Crystal record: VSn2TaSe8 (P2/m)

The starting structure is that of SnSe2 (P-3m1), with 1/4 of the Sn replaced by V and 1/4 of the Sn replaced by Ta in one ordered arrangement.

We optimised the atoms and lattice with plane-wave r2SCAN+D3(BJ) in VASP, keeping the symmetry. For comparison we relaxed it with rev-vdW-DF2 (VASP).

Computing times, on virtual CPUs of a shared AMD EPYC server
Method | k-points | One run
r2SCAN+D3(BJ) (VASP) | 4×8×3 | not given
r2SCAN+D3(BJ) (GPAW) | 4×8×3 | 14 min on 8 CPUs
rev-vdW-DF2 (VASP) | 4×8×3 | not given
r2SCAN (VASP) | 4×8×3 | not given
v2-sregTM (VASP) | 4×8×3 | not given
HSE06+D3(BJ) (VASP) | 3×5×2 | not given
PBEsol+DMFT (w2dynamics) | 10×6×4 | not given
One run is the wall time to compute the 12-atom cell from scratch, at fixed geometry with those k-points, plus any analysis of its bands, orbitals and charges, which differs between methods. DMFT's k-points and times are for primitive cells, which can have fewer atoms, and one run covers its bands and all the iterations of its loop.

r2SCAN+D3(BJ) tends to overstate a metal's moments. The density of states is a broadened average over interpolated bands, and can be 20% or more from the value at the Fermi level itself. The spins were started parallel, and another order may lie lower.

Formation energy (eV/atom): r2SCAN+D3(BJ) gives −0.601, rev-vdW-DF2 gives −0.493
Spin moment per atom (μB): r2SCAN+D3(BJ) gives 0.10, rev-vdW-DF2 gives 0.03
Volume per atom (Å³): r2SCAN+D3(BJ) gives 24.25, rev-vdW-DF2 gives 23.92
Density of states within 0.4 eV of E_F (states/eV per atom): r2SCAN+D3(BJ) gives 0.40, rev-vdW-DF2 gives 0.54

It has no band gap in r2SCAN+D3(BJ), and the states at the Fermi level are mainly Se p, V d and Ta d. Dynamical mean-field theory (PBEsol+DMFT in w2dynamics; U = 4.9 eV and J = 0.64 eV on V d; a static U of 3 eV on Se p) describes the paramagnet at 600 K. Such results depend on U and J, and some true Mott insulators stay metals. The paramagnet is a metal whose quasiparticles are damped, so its mass enhancement is rough. It has a mass enhancement of 1.9 and unscreened d moments of up to 1.4 μB.

data_VSn2TaSe8
_symmetry_space_group_name_H-M 'P2/m'
_symmetry_Int_Tables_number 10
_cell_length_a 6.655
_cell_length_b 3.639
_cell_length_c 12.019
_cell_angle_alpha 90
_cell_angle_beta 90.01
_cell_angle_gamma 90
loop_
_atom_site_label
_atom_site_fract_x
_atom_site_fract_y
_atom_site_fract_z
V1 0 0 0
Se1 0.1899 0.5 0.6292
Se2 0.155 0.5 0.1221
Se3 0.3444 0 0.3714
Se4 0.6901 0 0.1255
Sn1 0 0 0.5
Sn2 0.5 0.5 0
Ta1 0.5 0.5 0.5